Relaxed structures: LaAuPb

Shear strain was applied to LaAuPb between [1-100] and [0001]. The strain is the decrease of the right angle between them, in hundredths of a radian. Only the atoms relaxed in the strained cells.

LaAuPb (P63mc), relaxed in r2SCAN:
{"group": "P6_3mc", "cell": {"a": 4.875, "c": 7.972}, "sites": [["Au", "2b", "1/3", "2/3", 0.2072], ["La", "2a", 0, 0, 0.0259], ["Pb", "2b", "1/3", "2/3", 0.804]]}

LaAuPb (P63mc), +0.75% shear strain between [1-100] and [0001], relaxed in r2SCAN:
{"group": "Cm", "cell": {"a": 8.445, "b": 4.876, "c": 7.97, "beta": 90.43}, "sites": [["Au", "2a", 0.1669, 0.5, 0.2072], ["Au", "2a", 0.3335, 0, 0.7072], ["La", "2a", 0.4998, 0.5, 0.5259], ["La", "2a", 0.4998, 0.5, 0.0259], ["Pb", "2a", 0.1667, 0.5, 0.8039], ["Pb", "2a", 0.3333, 0, 0.3039]]}

LaAuPb (P63mc), +0.75% shear strain between [1-100] and [0001], relaxed in PBEsol:
{"group": "Cm", "cell": {"a": 8.387, "b": 4.842, "c": 7.781, "beta": 90.43}, "sites": [["Au", "2a", 0.1665, 0.5, 0.2926], ["Au", "2a", 0.3332, 0, 0.7926], ["La", "2a", 0.0002, 0, 0.974], ["La", "2a", 0.0002, 0, 0.474], ["Pb", "2a", 0.1666, 0.5, 0.6963], ["Pb", "2a", 0.3333, 0, 0.1963]]}

LaAuPb (P63mc), +1.5% shear strain between [1-100] and [0001], relaxed in r2SCAN:
{"group": "Cm", "cell": {"a": 8.445, "b": 4.876, "c": 7.971, "beta": 90.86}, "sites": [["Au", "2a", 0.1671, 0.5, 0.2072], ["Au", "2a", 0.3336, 0, 0.7072], ["La", "2a", 0.4996, 0.5, 0.5259], ["La", "2a", 0.4997, 0.5, 0.0259], ["Pb", "2a", 0.1666, 0.5, 0.8039], ["Pb", "2a", 0.3334, 0, 0.3039]]}

LaAuPb (P63mc), +1.5% shear strain between [1-100] and [0001], relaxed in PBEsol:
{"group": "Cm", "cell": {"a": 8.387, "b": 4.842, "c": 7.781, "beta": 90.86}, "sites": [["Au", "2a", 0.1671, 0.5, 0.2074], ["Au", "2a", 0.3336, 0, 0.7074], ["La", "2a", 0.4996, 0.5, 0.526], ["La", "2a", 0.4997, 0.5, 0.026], ["Pb", "2a", 0.1667, 0.5, 0.8037], ["Pb", "2a", 0.3334, 0, 0.3037]]}

LaAuPb (P63mc), +2.25% shear strain between [1-100] and [0001], relaxed in r2SCAN:
{"group": "Cm", "cell": {"a": 8.446, "b": 4.876, "c": 7.971, "beta": 91.29}, "sites": [["Au", "2a", 0.1674, 0.5, 0.2072], ["Au", "2a", 0.3337, 0, 0.7072], ["La", "2a", 0.4993, 0.5, 0.526], ["La", "2a", 0.4996, 0.5, 0.0259], ["Pb", "2a", 0.1666, 0.5, 0.8039], ["Pb", "2a", 0.3335, 0, 0.3039]]}

LaAuPb (P63mc), +2.25% shear strain between [1-100] and [0001], relaxed in PBEsol:
{"group": "Cm", "cell": {"a": 8.387, "b": 4.842, "c": 7.782, "beta": 91.29}, "sites": [["Au", "2a", 0.1673, 0.5, 0.2074], ["Au", "2a", 0.3336, 0, 0.7074], ["La", "2a", 0.4994, 0.5, 0.526], ["La", "2a", 0.4996, 0.5, 0.026], ["Pb", "2a", 0.1666, 0.5, 0.8036], ["Pb", "2a", 0.3335, 0, 0.3036]]}
